Relaxed structures from a DFT study of interstitial B in HfO2 (Pca21)

They can include metastable forms and reference structures, such as a clean host or a free molecule. Learned potentials proposed many of the starting structures, and made any amorphous part.

A periodic cell (BHf32O64, charge +3), relaxed in r2SCAN:
97
Lattice="10.4923 0 0 5.2462 -10.0601 0 5.2462 0 -10.1175" pbc="T T T"
Hf 15.92 -3.902 -10.101
O 19.764 -9.883 -8.869
O 14.511 -9.502 -8.861
O 9.269 -4.824 -8.857
O 6.635 -0.216 -8.868
O 11.875 -0.176 -8.927
B 14.828 -7.996 -8.831
O 11.881 -5.231 -8.844
O 17.165 -5.211 -8.825
O 14.499 -4.853 -8.85
O 11.173 -7.875 -8.308
O 8.509 -7.204 -8.304
O 5.948 -2.875 -8.315
O 11.173 -2.845 -8.299
O 13.819 -2.172 -8.311
O 8.574 -2.036 -8.348
O 16.182 -7.882 -8.249
O 13.817 -7.238 -8.158
Hf 18.201 -8.907 -7.58
Hf 10.287 -6.187 -7.569
Hf 7.729 -3.784 -7.594
Hf 12.914 -3.841 -7.596
Hf 5.052 -1.194 -7.592
Hf 10.316 -1.164 -7.564
Hf 12.763 -8.962 -7.481
Hf 15.631 -5.992 -7.466
O 11.687 -0.158 -6.359
O 9.038 -9.855 -6.348
O 14.288 -9.872 -6.341
O 11.706 -5.217 -6.336
O 6.497 -5.128 -6.282
O 9.07 -4.828 -6.33
O 14.338 -4.786 -6.322
O 6.378 -0.171 -6.314
O 7.156 -7.847 -5.831
O 7.166 -2.803 -5.81
O 12.406 -2.847 -5.802
O 9.796 -2.164 -5.824
O 4.544 -2.14 -5.756
O 12.379 -7.884 -5.722
O 9.787 -7.174 -5.749
O 15.061 -7.131 -5.742
Hf 15.914 -8.847 -5.075
Hf 13.311 -6.198 -5.066
Hf 10.675 -3.838 -5.091
Hf 13.269 -1.168 -5.073
Hf 10.622 -8.865 -5.008
Hf 8.046 -6.193 -5.039
Hf 5.432 -3.797 -5.011
Hf 8.048 -1.172 -5.041
O 9.256 -9.882 -3.82
O 14.553 -9.87 -3.818
O 6.684 -5.211 -3.774
O 11.9 -5.24 -3.807
O 9.302 -4.816 -3.815
O 14.53 -4.832 -3.795
O 6.663 -0.165 -3.843
O 11.902 -0.181 -3.822
O 5.977 -7.875 -3.277
O 13.826 -7.197 -3.266
O 11.223 -2.873 -3.275
O 3.341 -2.194 -3.265
O 8.597 -2.178 -3.264
O 8.627 -7.196 -3.208
O 5.999 -2.871 -3.23
O 11.175 -7.938 -3.131
Hf 13.026 -8.912 -2.594
Hf 10.384 -6.137 -2.637
Hf 5.062 -1.205 -2.605
Hf 10.352 -1.183 -2.563
Hf 7.693 -8.878 -2.548
Hf 5.079 -6.2 -2.538
Hf 7.734 -3.869 -2.51
Hf 12.959 -3.867 -2.541
O 6.62 -0.378 -1.402
O 9.161 -9.883 -1.316
O 14.388 -9.884 -1.285
O 11.7 -5.273 -1.255
O 6.447 -5.228 -1.262
O 9.111 -5.022 -1.28
O 3.836 -4.832 -1.265
O 1.252 -0.199 -1.288
O 9.809 -2.238 -0.766
O 7.152 -7.883 -0.741
O 12.417 -7.943 -0.732
O 4.526 -7.206 -0.725
O 1.932 -2.874 -0.724
O 7.222 -2.948 -0.667
O 4.57 -2.132 -0.719
Hf 10.878 -9.139 -0.245
O 9.686 -7.438 -0.102
Hf 2.766 -1.188 -0.068
Hf 5.416 -8.896 -0.014
Hf 7.932 -6.169 -0.006
Hf 13.305 -6.206 -0.001
Hf 5.408 -3.841 -0.004
Hf 8.127 -1.239 -0.03

A periodic cell (BHf32O64, charge +1), relaxed in r2SCAN:
97
Lattice="10.4923 0 0 5.2462 -10.0601 0 5.2462 0 -10.1175" pbc="T T T"
O 19.775 -9.828 -8.862
O 17.15 -5.203 -8.864
O 14.507 -4.939 -8.917
O 9.267 -4.809 -8.877
O 11.883 -0.186 -8.866
O 6.629 -0.119 -8.869
O 14.5 -9.828 -8.818
O 11.949 -5.401 -8.787
B 12.595 -6.785 -8.496
O 16.324 -7.864 -8.292
O 11.387 -7.698 -8.254
O 8.57 -7.205 -8.298
O 11.196 -2.924 -8.338
O 5.932 -2.843 -8.319
O 13.806 -2.17 -8.32
O 8.56 -2.132 -8.307
Hf 18.158 -8.891 -7.587
Hf 12.97 -3.863 -7.592
Hf 7.665 -3.822 -7.603
Hf 5.043 -1.166 -7.607
Hf 10.344 -1.202 -7.598
Hf 12.971 -9.024 -7.459
Hf 10.184 -6.12 -7.524
Hf 15.571 -6.138 -7.538
O 13.497 -6.9 -7.375
O 6.471 -0.213 -6.359
O 9.071 -9.857 -6.347
O 14.365 -9.903 -6.296
O 6.448 -5.195 -6.34
O 11.671 -5.202 -6.329
O 9.028 -4.837 -6.342
O 14.373 -4.727 -6.326
O 11.705 -0.195 -6.345
O 7.183 -7.904 -5.786
O 7.158 -2.856 -5.771
O 12.412 -2.848 -5.818
O 9.785 -2.189 -5.804
O 4.555 -2.123 -5.78
O 9.788 -7.191 -5.749
O 15.148 -7.133 -5.629
O 12.431 -8.068 -5.534
Hf 13.305 -6.259 -5.149
Hf 5.392 -3.837 -5.053
Hf 10.674 -3.849 -5.056
Hf 13.284 -1.179 -5.076
Hf 10.642 -8.898 -5.026
Hf 15.92 -8.894 -5.039
Hf 8.007 -6.204 -5.041
Hf 8.045 -1.196 -5.024
O 9.273 -4.847 -3.857
O 9.257 -9.878 -3.796
O 14.519 -9.883 -3.79
O 6.643 -5.21 -3.813
O 11.912 -5.246 -3.833
O 14.508 -4.852 -3.816
O 6.624 -0.233 -3.796
O 11.89 -0.214 -3.817
O 5.948 -7.91 -3.265
O 11.199 -2.875 -3.263
O 3.328 -2.185 -3.268
O 8.58 -2.173 -3.255
O 11.146 -7.933 -3.193
O 8.55 -7.165 -3.216
O 13.795 -7.198 -3.221
O 5.938 -2.855 -3.239
Hf 7.686 -8.915 -2.578
Hf 12.922 -8.885 -2.552
Hf 5.037 -6.223 -2.571
Hf 10.372 -6.167 -2.6
Hf 12.951 -3.879 -2.558
Hf 7.687 -3.833 -2.568
Hf 5.061 -1.169 -2.538
Hf 10.322 -1.192 -2.536
O 9.182 -4.716 -1.372
O 9.063 -9.877 -1.258
O 14.333 -9.851 -1.278
O 6.431 -5.178 -1.315
O 11.727 -5.244 -1.283
O 3.835 -4.838 -1.285
O 1.204 -0.216 -1.286
O 6.451 -0.201 -1.271
O 7.077 -7.918 -0.874
O 9.785 -7.21 -0.781
O 12.406 -7.909 -0.686
O 4.54 -7.189 -0.707
O 1.915 -2.862 -0.729
O 7.165 -2.864 -0.719
O 4.526 -2.168 -0.714
O 9.794 -2.134 -0.698
Hf 8.044 -6.247 -0.385
Hf 5.393 -8.913 -0.076
Hf 10.649 -8.885 -0.016
Hf 13.28 -6.199 -0.02
Hf 10.655 -3.876 -0.027
Hf 5.387 -3.828 -0.049
Hf 2.763 -1.168 -0.006
Hf 8.038 -1.168 -0.019

A periodic cell (BHf32O64, charge -1), relaxed in r2SCAN:
97
Lattice="10.4923 0 0 5.2462 -10.0601 0 5.2462 0 -10.1175" pbc="T T T"
Hf 10.743 -8.976 -10.07
Hf 18.561 -6.222 -10.101
Hf 15.912 -3.86 -10.105
Hf 13.255 -1.156 -10.088
Hf 15.859 -8.801 -10.032
Hf 13.391 -6.301 -9.963
Hf 7.952 -1.106 -10.04
O 11.895 -5.226 -8.863
O 11.912 -0.161 -8.85
O 14.591 -10.013 -8.796
O 19.744 -9.866 -8.832
O 17.162 -5.251 -8.848
O 9.296 -4.854 -8.847
O 14.534 -4.832 -8.827
O 6.464 -0.465 -8.762
O 11.221 -7.898 -8.342
O 8.57 -7.2 -8.276
O 11.204 -2.875 -8.322
O 8.559 -2.22 -8.283
O 13.789 -2.183 -8.287
O 16.394 -7.89 -8.218
O 5.888 -2.971 -8.216
O 13.781 -7.006 -7.968
Hf 12.979 -8.889 -7.746
Hf 18.202 -8.901 -7.571
Hf 10.332 -6.206 -7.594
Hf 7.687 -3.87 -7.574
Hf 12.944 -3.904 -7.592
Hf 15.593 -6.154 -7.51
Hf 5.033 -1.224 -7.537
Hf 10.343 -1.23 -7.549
O 11.71 -0.201 -6.35
O 9.071 -9.89 -6.287
O 14.326 -9.852 -6.339
O 6.493 -5.233 -6.283
O 11.709 -5.219 -6.325
O 9.1 -4.845 -6.321
O 14.353 -4.788 -6.276
O 6.463 -0.177 -6.314
O 9.795 -7.215 -5.8
O 7.16 -2.858 -5.761
O 12.391 -2.856 -5.796
O 7.181 -7.921 -5.739
O 12.404 -7.893 -5.747
O 15.081 -7.147 -5.677
O 4.543 -2.176 -5.69
O 9.782 -2.17 -5.746
Hf 10.698 -8.88 -5.051
Hf 15.865 -8.908 -5.104
Hf 8.06 -6.215 -5.056
Hf 13.297 -6.231 -5.053
Hf 8.019 -1.146 -5.073
Hf 5.43 -3.882 -5.027
Hf 10.665 -3.868 -5.044
Hf 13.28 -1.207 -5.05
O 11.852 -0.222 -3.87
O 14.505 -9.869 -3.799
O 6.68 -5.227 -3.776
O 11.919 -5.205 -3.801
O 9.286 -4.842 -3.791
O 14.543 -4.843 -3.751
O 6.654 -0.197 -3.778
O 9.272 -9.88 -3.719
O 5.923 -7.893 -3.309
O 8.601 -7.214 -3.289
O 8.537 -2.191 -3.25
O 11.194 -7.875 -3.24
O 13.794 -7.195 -3.204
O 5.94 -2.867 -3.237
O 11.183 -2.867 -3.24
O 3.301 -2.159 -3.225
Hf 7.624 -8.89 -2.723
Hf 12.91 -8.878 -2.486
Hf 5.078 -6.221 -2.491
Hf 10.341 -6.176 -2.521
Hf 7.706 -3.892 -2.484
Hf 12.936 -3.853 -2.495
Hf 5.099 -1.238 -2.53
Hf 10.256 -1.2 -2.533
O 1.178 -0.21 -1.359
O 14.263 -9.922 -1.268
O 6.412 -5.166 -1.267
O 11.734 -5.19 -1.276
O 6.319 -0.121 -1.258
O 3.829 -4.833 -1.238
O 9.082 -4.822 -1.245
O 8.861 -9.496 -1.055
O 7.125 -7.788 -0.969
O 12.417 -7.895 -0.668
O 4.554 -7.242 -0.702
O 9.947 -7.031 -0.691
O 1.883 -2.839 -0.689
O 7.111 -2.802 -0.738
O 9.761 -2.182 -0.698
O 4.482 -2.095 -0.74
B 7.967 -8.647 -0.086
Hf 5.398 -3.838 -0.009

A periodic cell (BHf32O64, atomic moments summing to 0.7 μB), relaxed in r2SCAN:
97
Lattice="10.4923 0 0 5.2462 -10.0601 0 5.2462 0 -10.1175" pbc="T T T"
Hf 10.671 -8.958 -10.062
Hf 18.559 -6.208 -10.099
Hf 15.922 -3.849 -10.1
Hf 13.261 -1.175 -10.081
Hf 15.924 -8.82 -10.022
Hf 13.346 -6.172 -10.008
Hf 7.976 -1.155 -10.029
O 14.611 -9.992 -8.794
O 19.763 -9.871 -8.821
O 11.894 -5.204 -8.846
O 17.157 -5.245 -8.848
O 9.295 -4.851 -8.845
O 14.519 -4.807 -8.832
O 6.512 -0.417 -8.765
O 11.936 -0.156 -8.844
O 11.201 -7.894 -8.344
O 8.573 -7.2 -8.286
O 11.204 -2.859 -8.33
O 8.562 -2.216 -8.289
O 13.793 -2.175 -8.282
O 16.429 -7.89 -8.22
O 5.902 -2.95 -8.231
O 13.803 -7.06 -8.098
Hf 12.955 -8.904 -7.733
Hf 18.212 -8.894 -7.552
Hf 10.326 -6.207 -7.58
Hf 7.688 -3.876 -7.567
Hf 12.936 -3.874 -7.566
Hf 15.578 -6.171 -7.536
Hf 5.045 -1.222 -7.532
Hf 10.348 -1.222 -7.537
O 9.08 -9.891 -6.278
O 14.318 -9.86 -6.336
O 6.484 -5.244 -6.29
O 11.702 -5.217 -6.315
O 9.092 -4.847 -6.311
O 14.339 -4.811 -6.29
O 6.46 -0.181 -6.312
O 11.711 -0.199 -6.34
O 12.398 -7.883 -5.779
O 9.786 -7.22 -5.799
O 7.157 -2.866 -5.763
O 12.388 -2.857 -5.78
O 7.182 -7.929 -5.719
O 15.062 -7.164 -5.716
O 4.54 -2.188 -5.701
O 9.778 -2.175 -5.745
Hf 10.699 -8.88 -5.053
Hf 15.858 -8.908 -5.103
Hf 8.057 -6.219 -5.05
Hf 13.288 -6.232 -5.051
Hf 8.023 -1.154 -5.072
Hf 5.425 -3.894 -5.043
Hf 10.656 -3.87 -5.033
Hf 13.284 -1.207 -5.047
O 11.844 -0.237 -3.858
O 14.504 -9.867 -3.789
O 6.67 -5.233 -3.771
O 11.909 -5.217 -3.79
O 9.282 -4.848 -3.775
O 14.535 -4.844 -3.759
O 6.654 -0.203 -3.778
O 9.276 -9.885 -3.72
O 5.917 -7.891 -3.306
O 8.602 -7.217 -3.278
O 11.195 -7.879 -3.238
O 13.798 -7.198 -3.213
O 5.945 -2.88 -3.246
O 11.182 -2.871 -3.226
O 3.306 -2.165 -3.221
O 8.543 -2.183 -3.245
Hf 7.621 -8.895 -2.737
Hf 12.915 -8.884 -2.498
Hf 5.071 -6.214 -2.502
Hf 10.333 -6.196 -2.507
Hf 7.705 -3.88 -2.505
Hf 12.933 -3.862 -2.506
Hf 5.108 -1.25 -2.547
Hf 10.268 -1.194 -2.523
O 11.723 -5.201 -1.264
O 1.174 -0.171 -1.325
O 6.323 -0.126 -1.258
O 14.262 -9.91 -1.25
O 6.439 -5.189 -1.243
O 3.837 -4.83 -1.242
O 9.076 -4.818 -1.238
O 8.845 -9.494 -1.042
O 7.162 -7.777 -0.967
O 12.418 -7.885 -0.679
O 4.559 -7.24 -0.708
O 9.881 -7.076 -0.651
O 1.901 -2.844 -0.69
O 7.117 -2.812 -0.745
O 9.772 -2.174 -0.691
O 4.494 -2.086 -0.737
B 7.953 -8.662 -0.141
Hf 5.397 -3.827 -0.004

A periodic cell (BHf32O64, charge +2, atomic moments summing to 0.7 μB), relaxed in r2SCAN:
97
Lattice="10.4923 0 0 5.2462 -10.0601 0 5.2462 0 -10.1175" pbc="T T T"
Hf 10.622 -8.936 -10.084
Hf 18.55 -6.206 -10.101
Hf 10.619 -3.82 -10.103
Hf 13.296 -1.212 -10.096
Hf 13.232 -5.989 -10.027
Hf 8.029 -1.236 -10.04
Hf 16.069 -8.946 -9.936
O 17.139 -5.246 -8.851
O 14.511 -4.813 -8.853
O 6.686 -0.174 -8.86
O 14.583 -9.997 -8.788
O 19.82 -9.898 -8.832
O 11.875 -5.156 -8.817
O 9.282 -4.867 -8.846
O 11.986 -0.196 -8.796
O 11.23 -7.865 -8.352
O 8.585 -7.231 -8.31
O 13.818 -7.168 -8.314
O 5.959 -2.869 -8.319
O 11.191 -2.842 -8.318
O 8.565 -2.244 -8.316
O 13.823 -2.178 -8.278
O 16.471 -7.895 -8.219
Hf 12.957 -8.878 -7.581
Hf 10.311 -6.223 -7.567
Hf 15.543 -6.197 -7.562
Hf 7.684 -3.901 -7.566
Hf 5.09 -1.208 -7.56
Hf 18.234 -8.889 -7.502
Hf 12.926 -3.822 -7.532
Hf 10.321 -1.221 -7.519
O 9.087 -9.906 -6.299
O 14.298 -9.886 -6.297
O 6.442 -5.252 -6.306
O 11.684 -5.227 -6.309
O 9.063 -4.865 -6.312
O 14.314 -4.851 -6.318
O 6.452 -0.196 -6.324
O 11.687 -0.195 -6.321
O 12.385 -7.892 -5.792
O 9.755 -7.235 -5.792
O 15.002 -7.215 -5.787
O 7.133 -2.877 -5.775
O 12.368 -2.865 -5.765
O 4.52 -2.206 -5.77
O 7.158 -7.941 -5.691
O 9.749 -2.194 -5.749
Hf 10.662 -8.897 -5.051
Hf 15.835 -8.918 -5.085
Hf 13.262 -6.216 -5.05
Hf 5.403 -3.887 -5.051
Hf 13.283 -1.211 -5.063
Hf 8.019 -6.221 -5.041
Hf 10.63 -3.877 -5.042
Hf 8.007 -1.192 -5.042
O 11.823 -0.265 -3.854
O 9.239 -9.889 -3.784
O 14.488 -9.879 -3.773
O 6.631 -5.232 -3.772
O 11.873 -5.235 -3.794
O 9.251 -4.857 -3.791
O 14.495 -4.842 -3.791
O 6.624 -0.203 -3.781
O 5.911 -7.905 -3.253
O 11.187 -7.894 -3.257
O 8.563 -7.227 -3.256
O 13.803 -7.207 -3.234
O 5.936 -2.863 -3.24
O 11.169 -2.888 -3.222
O 3.311 -2.171 -3.232
O 8.544 -2.186 -3.228
Hf 7.586 -8.948 -2.752
Hf 10.32 -6.197 -2.581
Hf 12.922 -8.896 -2.508
Hf 5.041 -6.2 -2.525
Hf 7.682 -3.869 -2.521
Hf 12.921 -3.868 -2.531
Hf 5.091 -1.203 -2.549
Hf 10.286 -1.192 -2.518
O 11.677 -5.256 -1.262
O 9.084 -4.86 -1.261
O 3.825 -4.838 -1.258
O 1.198 -0.128 -1.31
O 14.298 -9.887 -1.238
O 8.988 -9.662 -1.22
O 6.441 -5.232 -1.229
O 6.437 -0.214 -1.235
O 9.7 -7.317 -0.778
O 7.388 -7.904 -0.698
O 12.411 -7.88 -0.701
O 4.602 -7.221 -0.716
O 1.916 -2.872 -0.716
O 7.152 -2.889 -0.702
O 9.789 -2.18 -0.704
O 4.522 -2.101 -0.736
B 8.732 -8.36 -0.592
Hf 10.683 -3.862 0

A periodic cell (BHf32O64, charge +3), relaxed in r2SCAN:
97
Lattice="10.4923 0 0 5.2462 -10.0601 0 5.2462 0 -10.1175" pbc="T T T"
Hf 15.966 -8.932 -10.068
Hf 18.48 -6.139 -10.083
Hf 10.592 -3.781 -10.081
Hf 15.947 -3.791 -10.094
Hf 13.277 -1.199 -10.116
Hf 8.065 -1.145 -10.105
Hf 10.616 -9.028 -9.998
Hf 13.655 -6.188 -9.972
O 11.62 -5.734 -9.202
O 14.54 -9.875 -8.833
O 19.739 -9.915 -8.819
O 17.147 -5.205 -8.831
O 9.243 -4.825 -8.832
O 14.552 -4.812 -8.775
O 6.658 -0.213 -8.848
O 11.9 -0.23 -8.828
O 16.461 -7.901 -8.273
O 8.566 -7.219 -8.306
O 11.254 -2.984 -8.279
O 5.978 -2.842 -8.282
O 8.627 -2.184 -8.325
O 13.839 -2.15 -8.315
O 11.131 -8.037 -8.152
O 13.884 -7.207 -8.215
Hf 18.186 -8.9 -7.55
Hf 7.721 -3.842 -7.56
Hf 10.326 -1.195 -7.56
Hf 12.944 -8.907 -7.539
Hf 10.262 -6.268 -7.546
Hf 15.641 -6.217 -7.474
Hf 5.093 -1.172 -7.541
Hf 13.05 -3.698 -7.376
O 11.742 -5.194 -6.454
O 9.11 -9.858 -6.294
O 14.359 -9.878 -6.306
O 6.493 -5.198 -6.29
O 9.086 -4.858 -6.301
O 14.366 -4.859 -6.291
O 6.491 -0.213 -6.296
O 11.724 -0.205 -6.294
O 7.166 -7.886 -5.755
O 7.166 -2.835 -5.753
O 4.475 -2.21 -5.821
O 9.782 -2.187 -5.777
O 12.429 -7.902 -5.748
O 9.793 -7.179 -5.702
O 15.063 -7.17 -5.672
O 12.409 -2.835 -5.688
Hf 13.253 -6.196 -5.082
Hf 10.633 -3.874 -5.066
Hf 10.681 -8.882 -5.042
Hf 15.914 -8.897 -5.027
Hf 8.038 -6.201 -5.014
Hf 5.448 -3.817 -5.046
Hf 8.052 -1.158 -5.028
Hf 13.294 -1.109 -5.009
O 14.527 -9.865 -3.764
O 9.257 -9.824 -3.774
O 6.628 -5.188 -3.785
O 11.871 -5.218 -3.834
O 9.264 -4.814 -3.777
O 14.465 -4.768 -3.838
O 6.643 -0.187 -3.777
O 11.906 -0.157 -3.76
O 5.952 -7.861 -3.214
O 11.201 -7.885 -3.222
O 8.563 -7.158 -3.176
O 13.797 -7.176 -3.22
O 5.953 -2.844 -3.218
O 11.178 -2.845 -3.238
O 8.573 -2.156 -3.196
O 3.334 -2.127 -3.216
Hf 4.995 -6.139 -2.725
Hf 7.702 -8.863 -2.539
Hf 12.936 -8.884 -2.512
Hf 10.347 -6.178 -2.549
Hf 7.717 -3.824 -2.519
Hf 12.919 -3.823 -2.544
Hf 10.335 -1.154 -2.505
Hf 5.074 -1.143 -2.527
O 6.343 -5.357 -1.295
O 11.7 -5.192 -1.26
O 3.813 -4.853 -1.29
O 9.073 -9.806 -1.236
O 14.345 -9.825 -1.222
O 9.121 -4.809 -1.233
O 6.481 -0.205 -1.243
O 1.237 -0.087 -1.233
O 12.49 -7.882 -0.685
O 9.86 -7.232 -0.702
O 7.153 -2.948 -0.683
O 1.919 -2.818 -0.724
O 4.553 -2.128 -0.708
O 9.797 -2.124 -0.692
O 7.018 -7.606 -0.561
O 4.751 -7.065 -0.559
B 6.055 -6.466 -0.341

A periodic cell (BHf32O64, charge +3), relaxed in r2SCAN:
97
Lattice="10.4923 0 0 5.2462 -10.0601 0 5.2462 0 -10.1175" pbc="T T T"
Hf 15.905 -8.885 -10.103
Hf 13.272 -6.209 -10.094
Hf 15.871 -3.855 -10.112
O 6.554 -0.282 -8.957
O 19.731 -9.869 -8.857
O 17.112 -5.237 -8.853
O 14.504 -4.857 -8.854
O 9.249 -4.827 -8.857
O 11.872 -0.195 -8.855
O 14.473 -9.891 -8.841
O 11.882 -5.23 -8.832
O 11.148 -7.899 -8.325
O 16.428 -7.897 -8.281
O 8.56 -7.19 -8.3
O 13.821 -7.227 -8.264
O 5.925 -2.888 -8.284
O 11.194 -2.868 -8.307
O 8.565 -2.158 -8.292
O 13.801 -2.186 -8.309
Hf 12.792 -8.96 -7.884
Hf 15.594 -6.168 -7.651
Hf 18.194 -8.891 -7.599
Hf 10.291 -6.18 -7.587
Hf 7.68 -3.856 -7.603
Hf 12.942 -3.874 -7.585
Hf 5.041 -1.191 -7.601
Hf 10.361 -1.216 -7.639
O 6.483 -0.106 -6.4
O 9.076 -9.877 -6.312
O 14.273 -9.526 -6.267
O 6.445 -5.256 -6.32
O 11.687 -5.209 -6.284
O 14.344 -4.879 -6.321
O 9.081 -4.809 -6.32
O 11.723 -0.221 -6.318
B 13.943 -8.25 -5.831
O 7.19 -7.871 -5.766
O 12.636 -7.863 -5.752
O 9.85 -7.203 -5.779
O 7.173 -2.86 -5.782
O 12.412 -2.882 -5.768
O 4.56 -2.174 -5.779
O 9.776 -2.033 -5.798
O 14.944 -7.328 -5.651
Hf 5.451 -3.856 -5.06
Hf 10.614 -8.924 -5.035
Hf 8.076 -6.176 -5.037
Hf 10.62 -3.78 -5.048
Hf 8.01 -1.216 -5
Hf 13.332 -1.221 -5.049
Hf 16.19 -8.974 -4.906
Hf 13.216 -5.94 -4.934
O 9.335 -9.878 -3.778
O 14.58 -9.855 -3.817
O 6.653 -5.223 -3.797
O 9.282 -4.827 -3.788
O 14.513 -4.789 -3.795
O 12.02 -0.176 -3.759
O 6.685 -0.145 -3.816
O 11.862 -5.107 -3.747
O 11.223 -7.834 -3.31
O 5.972 -2.849 -3.273
O 11.195 -2.79 -3.268
O 8.56 -2.176 -3.272
O 6.005 -7.883 -3.174
O 8.59 -7.2 -3.246
O 13.798 -7.145 -3.246
O 3.343 -2.16 -3.225
Hf 12.933 -8.84 -2.513
Hf 5.06 -6.195 -2.515
Hf 10.309 -6.195 -2.503
Hf 7.692 -3.873 -2.515
Hf 12.928 -3.79 -2.462
Hf 5.102 -1.192 -2.508
Hf 10.303 -1.167 -2.498
Hf 7.762 -8.863 -2.434
O 14.294 -9.871 -1.275
O 6.458 -5.249 -1.257
O 3.833 -4.836 -1.268
O 9.065 -4.847 -1.252
O 1.195 -0.177 -1.3
O 6.452 -0.177 -1.271
O 9.099 -9.895 -1.24
O 11.687 -5.209 -1.248
O 12.377 -7.877 -0.718
O 4.513 -7.203 -0.744
O 9.756 -7.221 -0.726
O 1.88 -2.86 -0.697
O 7.134 -2.865 -0.73
O 4.528 -2.199 -0.719
O 9.756 -2.17 -0.728
O 7.174 -7.949 -0.599
Hf 5.33 -8.912 -0.059
Hf 13.27 -6.195 -0.001
Hf 5.408 -3.887 -0.008
Hf 2.803 -1.213 -0.023
Hf 8.009 -1.183 -0.004

A periodic cell (BHf32O64, charge +1), relaxed in r2SCAN:
97
Lattice="10.4923 0 0 5.2462 -10.0601 0 5.2462 0 -10.1175" pbc="T T T"
Hf 10.652 -8.858 -10.079
Hf 15.949 -8.88 -10.071
Hf 13.38 -6.273 -10.058
Hf 18.536 -6.217 -10.071
Hf 10.798 -4.054 -10.107
Hf 15.935 -3.842 -10.074
Hf 13.315 -1.167 -10.08
Hf 7.96 -1.098 -10.071
O 14.55 -9.886 -8.853
O 19.789 -9.876 -8.838
O 11.959 -5.251 -8.787
O 17.194 -5.19 -8.82
O 9.328 -4.862 -8.825
O 14.575 -4.852 -8.82
O 6.668 -0.189 -8.828
O 11.93 -0.177 -8.835
O 8.628 -2.183 -8.393
O 16.477 -7.862 -8.303
O 8.601 -7.206 -8.27
O 5.985 -2.834 -8.277
O 11.222 -2.846 -8.344
O 13.852 -2.163 -8.279
O 11.198 -7.897 -8.237
O 13.873 -7.217 -8.238
Hf 12.96 -8.875 -7.554
Hf 18.203 -8.869 -7.551
Hf 7.742 -3.833 -7.578
Hf 12.947 -3.826 -7.565
Hf 5.077 -1.162 -7.55
Hf 10.345 -1.184 -7.573
Hf 10.336 -6.195 -7.535
Hf 15.602 -6.195 -7.548
O 14.331 -9.852 -6.307
O 9.094 -9.841 -6.32
O 6.475 -5.198 -6.305
O 11.71 -5.182 -6.284
O 9.077 -4.811 -6.289
O 14.347 -4.798 -6.298
O 6.473 -0.158 -6.315
O 11.69 -0.147 -6.311
O 12.427 -7.834 -5.763
O 7.143 -2.814 -5.776
O 12.384 -2.805 -5.792
O 9.764 -2.163 -5.783
O 4.525 -2.129 -5.754
O 7.169 -7.853 -5.745
O 9.779 -7.142 -5.726
O 15.051 -7.149 -5.733
Hf 10.689 -8.814 -5.096
Hf 5.406 -3.842 -5.128
Hf 13.244 -1.125 -5.059
Hf 15.908 -8.848 -5.022
Hf 8.034 -6.163 -5
Hf 13.304 -6.161 -5.018
Hf 10.661 -3.838 -5.029
Hf 8.043 -1.153 -5.035
O 14.506 -9.848 -3.776
O 9.196 -9.666 -3.837
O 11.93 -5.17 -3.763
O 6.649 -5.089 -3.762
O 9.311 -4.827 -3.764
O 14.538 -4.715 -3.759
O 6.634 -0.111 -3.809
O 11.866 -0.134 -3.777
O 5.84 -2.644 -3.277
O 3.284 -2.039 -3.272
O 11.209 -7.859 -3.24
O 5.954 -7.813 -3.211
O 8.546 -7.115 -3.162
O 13.849 -7.142 -3.229
O 11.195 -2.823 -3.23
O 8.522 -2.181 -3.211
Hf 5.003 -0.825 -2.635
Hf 7.632 -8.803 -2.494
Hf 12.978 -8.825 -2.514
Hf 10.359 -6.172 -2.505
Hf 5.102 -6.082 -2.47
Hf 12.938 -3.781 -2.501
Hf 10.296 -1.148 -2.506
Hf 7.761 -3.913 -2.397
B 5.418 -3.2 -2.083
O 9.068 -9.906 -1.252
O 6.433 -0.179 -1.261
O 14.306 -9.864 -1.249
O 11.713 -5.179 -1.235
O 3.788 -4.912 -1.222
O 9.153 -4.842 -1.219
O 4.694 -2.393 -1.171
O 1.174 -0.178 -1.247
O 6.646 -5.51 -1.145
O 12.431 -7.885 -0.708
O 4.566 -7.198 -0.685
O 9.832 -7.225 -0.71
O 1.974 -2.818 -0.693
O 9.82 -2.159 -0.699
O 7.239 -8.003 -0.582
O 7.279 -2.925 -0.602
